Relaxed structures: SrCaFe2O6

Biaxial strain was applied to SrCaFe2O6 in the (100) plane. Positive strain is tensile. The atoms and the rest of the lattice relaxed, so that the only stress is the imposed one.

SrCaFe2O6 (P4/mmm), -3% biaxial strain in the (100) plane, spin-polarized, relaxed in PBE (VASP):
{"group": "Pmmm", "cell": {"a": 3.705, "b": 3.912, "c": 7.397}, "sites": [["Ca", "1a", 0, 0, 0], ["Fe", "2t", 0.5, 0.5, 0.247], ["O", "1f", 0.5, 0.5, 0], ["O", "1h", 0.5, 0.5, 0.5], ["O", "2r", 0, 0.5, 0.2445], ["O", "2s", 0.5, 0, 0.2409], ["Sr", "1c", 0, 0, 0.5]]}

SrCaFe2O6 (P4/mmm), -1.5% biaxial strain in the (100) plane, spin-polarized, relaxed in PBE (VASP):
{"group": "Pmmm", "cell": {"a": 3.762, "b": 3.862, "c": 7.511}, "sites": [["Ca", "1a", 0, 0, 0], ["Fe", "2t", 0.5, 0.5, 0.2467], ["O", "1f", 0.5, 0.5, 0], ["O", "1h", 0.5, 0.5, 0.5], ["O", "2r", 0, 0.5, 0.2436], ["O", "2s", 0.5, 0, 0.242], ["Sr", "1c", 0, 0, 0.5]]}

SrCaFe2O6 (P4/mmm), +1.5% biaxial strain in the (100) plane, spin-polarized, relaxed in PBE (VASP):
{"group": "Pmmm", "cell": {"a": 3.774, "b": 3.877, "c": 7.74}, "sites": [["Ca", "1a", 0, 0, 0], ["Fe", "2t", 0.5, 0.5, 0.2462], ["O", "1f", 0.5, 0.5, 0], ["O", "1h", 0.5, 0.5, 0.5], ["O", "2r", 0, 0.5, 0.2441], ["O", "2s", 0.5, 0, 0.2421], ["Sr", "1c", 0, 0, 0.5]]}

SrCaFe2O6 (P4/mmm), +3% biaxial strain in the (100) plane, spin-polarized, relaxed in PBE (VASP):
{"group": "Pmmm", "cell": {"a": 3.732, "b": 3.934, "c": 7.855}, "sites": [["Ca", "1a", 0, 0, 0], ["Fe", "2t", 0.5, 0.5, 0.2458], ["O", "1f", 0.5, 0.5, 0], ["O", "1h", 0.5, 0.5, 0.5], ["O", "2r", 0, 0.5, 0.2451], ["O", "2s", 0.5, 0, 0.241], ["Sr", "1c", 0, 0, 0.5]]}

SrCaFe2O6 (P4/mmm), +3% biaxial strain in the (100) plane, other dimensions held, spin-polarized, relaxed in PBE (VASP):
{"group": "Pmmm", "cell": {"a": 3.819, "b": 3.934, "c": 7.855}, "sites": [["Ca", "1a", 0, 0, 0], ["Fe", "2t", 0.5, 0.5, 0.2458], ["O", "1f", 0.5, 0.5, 0], ["O", "1h", 0.5, 0.5, 0.5], ["O", "2r", 0, 0.5, 0.2442], ["O", "2s", 0.5, 0, 0.2418], ["Sr", "1c", 0, 0, 0.5]]}
